Relaxed structures: GdLaPt4

In GdLaPt4, every Pt atom was replaced by Ni or Pd. Each began in the structure of GdLaPt4, and the atoms and the lattice relaxed within its symmetry.

GdLaNi4 (F-43m), spin-polarized, relaxed in PBEsol (VASP):
{"group": "F-43m", "cell": {"a": 7.159}, "sites": [["Gd", "4d", 0.25, 0.25, 0.75], ["La", "4a", 0, 0, 0], ["Ni", "16e", 0.1244, 0.1244, 0.3756]]}

GdLaNi4 (F-43m), held on the lattice of GdLaPt4, spin-polarized, relaxed in PBEsol (VASP):
{"group": "F-43m", "cell": {"a": 7.683}, "sites": [["Gd", "4d", 0.25, 0.25, 0.75], ["La", "4a", 0, 0, 0], ["Ni", "16e", 0.1221, 0.1221, 0.3779]]}
